Crystal record: CaInNiO4 (P212121)

The starting structure is that of SrTlVO4 (P212121), with V replaced by Ni, Sr replaced by Ca, and Tl replaced by In.

Method
VASP relaxed the atoms and the lattice in PBE+U, with PBE PAW potentials (O, Ca_pv, Ni_pv, In_d), a 520 eV cutoff, Gaussian smearing of 0.05 eV, U = 6.2 eV on Ni d and 4×4×2 k-points along the computed cell's own vectors. r2SCAN was run once at that geometry, with no U, from the same starting spins. The spins are collinear and spin–orbit coupling is left out, so no moment has an orbital part. An atom's moment is the part within a sphere round it, so the atoms' moments needn't add up to the cell's. In a test, such moments on V to Ni lay typically 0.2 to 0.4 μB from measured ordered moments. In a test, a search of spin orders like the one below ended with antiparallel spins for three in four known antiferromagnets, and with parallel ones for seven in eight ferromagnets.

Computing times, on virtual CPUs of a shared Intel Xeon server
Method | k-points | Work | Runs | Total CPU time
PBE+U (VASP) | 4×4×2 | 1 cell of 28 atoms, relaxed | 18 | 22 h
r2SCAN (VASP) | 4×4×2 | 1 cell of 28 atoms, fixed geometry | 1 | 2.1 h
A total includes any relaxation, mostly from another method's geometry, and further runs for band edges, spin states, other properties or references, whose cells and meshes can differ.

The atoms moved far, or the cell changed much in shape, as it relaxed. So its bonds may not be those of the starting structure. The PBE+U formation energy is against the pure elements, each relaxed by the same method but with no U on Ni. It includes the fitted corrections of Wang et al. (2021) that the Materials Project uses: −0.687 eV for each O and −2.541 eV for each Ni. In a test on known compounds, such values lay typically 0.05 eV per atom from measured enthalpies, and over 0.18 in one case of ten. It doesn't show whether the crystal is stable against other compounds.

Structure
The crystal is orthorhombic (P212121). Its 28-atom cell in fractional coordinates:
a, b, c = 6.576, 5.886, 9.842 Å; α, β, γ = 90°, 90°, 90°
O 0.2461 0.4641 0.1803
O 0.5047 0.0733 0.0571
O 0.737 0.5623 0.6781
O 0.0047 0.4267 0.9429
O 0.263 0.0623 0.8219
O 0.7461 0.0359 0.8197
O 0.2539 0.5359 0.6803
O 0.237 0.9377 0.3219
O 0.4814 0.63 0.9521
O 0.9814 0.87 0.0479
O 0.7539 0.9641 0.3197
O 0.4953 0.5733 0.4429
O 0.763 0.4377 0.1781
O 0.9953 0.9267 0.5571
O 0.0186 0.37 0.4521
O 0.5187 0.13 0.5479
Ca 0.9914 0.2624 0.6825
Ca 0.0086 0.7624 0.8175
Ca 0.5086 0.7376 0.1825
Ca 0.4914 0.2376 0.3175
Ni 0.5028 0.406 0.6297
Ni 0.4972 0.906 0.8703
Ni 0.0028 0.094 0.3703
Ni 0.9972 0.594 0.1297
In 0.3116 0.3293 0.9727
In 0.8116 0.1707 0.0273
In 0.6884 0.8293 0.5273
In 0.1884 0.6707 0.4727

Spin moments in μB, in the same order of atoms:
PBE+U: −0.18 0.09 0.20 −0.09 0.20 0.18 0.18 −0.20 0.23 −0.23 −0.18 0.09 −0.20 −0.09 −0.23 0.23 0.02 0.02 −0.02 −0.02 2.02 2.02 −2.02 −2.02 0.01 −0.01 0.01 −0.01
r2SCAN: −0.20 0.13 0.24 −0.13 0.24 0.20 0.20 −0.23 0.25 −0.25 −0.20 0.13 −0.23 −0.13 −0.25 0.25 0.03 0.03 −0.03 −0.03 1.90 1.90 −1.90 −1.90 0.01 −0.01 0.01 −0.01

Results
Net spin moment of the 28-atom cell: PBE+U gives 0.00 μB, r2SCAN gives 0.00 μB
Formation energy: PBE+U gives −1.845 eV/atom
Volume: PBE+U gives 13.60 Å³ per atom

In PBE+U the state given has antiparallel spins that cancel, and a gap at the computed k-points. Its spins started with sizes of 3 μB on Ni. The crystal was first relaxed from a start with parallel spins, and two other patterns of signs were then tried at that geometry. The lower lay 11 meV per atom of Ni below the first state, so it was relaxed in its turn and is the one given. The first had parallel spins, with a net moment of 12.00 μB for this cell. An order that wasn't tried may lie lower. The relaxation kept the symmetry of the atoms and their starting spins. Any distortions of under 0.02 Å were then averaged out.